Relaxed structures: CaCu3Ru4O12

In CaCu3Ru4O12, every Ru atom was replaced by Sn, Os or Pt. Each began in the structure of CaCu3Ru4O12, and the atoms and the lattice relaxed within its symmetry.

CaCu3Sn4O12 (Im-3), spin-polarized, relaxed in PBE (VASP):
{"group": "Im-3", "cell": {"a": 7.774}, "sites": [["Ca", "2a", 0, 0, 0], ["Cu", "6b", 0, 0, 0.5], ["O", "24g", 0, 0.3071, 0.1696], ["Sn", "8c", 0.25, 0.25, 0.25]]}

CaCu3Pt4O12 (Im-3), unstable to distortion according to a learned potential, relaxed in PBE (VASP):
{"group": "Im-3", "cell": {"a": 7.599}, "sites": [["Ca", "2a", 0, 0, 0], ["Cu", "6b", 0, 0, 0.5], ["O", "24g", 0, 0.3079, 0.1671], ["Pt", "8c", 0.25, 0.25, 0.25]]}

CaCu3Sn4O12 (Im-3), held on the lattice of CaCu3Ru4O12, spin-polarized, relaxed in PBE (VASP):
{"group": "Im-3", "cell": {"a": 7.471}, "sites": [["Ca", "2a", 0, 0, 0], ["Cu", "6b", 0, 0, 0.5], ["O", "24g", 0, 0.3072, 0.169], ["Sn", "8c", 0.25, 0.25, 0.25]]}
